Computed properties of Au2CuSb2Sn (R3m)

This crystal was modelled from Au2CuIn2Sn (R3m; itself made from AuIn2 by substitution) by replacing In by Sb.

We optimised the atoms and lattice with plane-wave PBEsol, keeping the symmetry. For comparison we relaxed it with the hybrid HSE06, the machine-learned potential PET-MAD-S 1.6 and r2SCAN.

Computing times, on virtual CPUs of a shared AMD EPYC server
Method | k-points | One run
PBEsol | 11×11×11 | 2.5 min on 1 CPU
r2SCAN | 11×11×11 | 2.5 min on 1 CPU
HSE06 | 9×9×9 | 87 s on 16 CPUs
PET-MAD-S 1.6 | n/a | under 1 s on 1 CPU
One run is the wall time to compute the 6-atom cell from scratch, at fixed geometry with those k-points, plus any analysis of its bands, orbitals and charges, which differs between methods.

A machine-learned potential finds that this structure, once disturbed, distorts and gains at least 12 meV per atom. HSE06 tends to make a metal's bands too wide and its moments too large, so a GGA is often nearer to measurement. The density of states is a broadened average over interpolated bands, and can be 20% or more from the value at the Fermi level itself. A review of the runs doubts the density of states, volume per atom and formation energy from r2SCAN, as this method may have relaxed the cell to another structure than the given one.

data_Au2CuSb2Sn
_symmetry_space_group_name_H-M 'R3m'
_symmetry_Int_Tables_number 160
_cell_length_a 4.471
_cell_length_b 4.471
_cell_length_c 23.63
_cell_angle_alpha 90
_cell_angle_beta 90
_cell_angle_gamma 120
loop_
_atom_site_label
_atom_site_fract_x
_atom_site_fract_y
_atom_site_fract_z
Cu1 0 0 0.3763
Sb1 0 0 0.6374
Sb2 0 0 0.8757
Sn1 0 0 0.1152
Au1 0 0 0.0031
Au2 0 0 0.4923

Method | Formation energy (eV/atom) | Volume per atom (Å³) | Density of states at E_F (states/eV per atom)
PBEsol | 0.016 | 22.72 | 0.34
HSE06 | 0.016 | 23.22 | 0.26
PET-MAD-S 1.6 | 0.064 | 23.58 | n/a
r2SCAN | 0.057 | 24.34 | 0.40

It has no band gap in PBEsol. It has none in HSE06 either.

At 0 K, PET-MAD-S 1.6 finds a vibration that is very soft or unstable.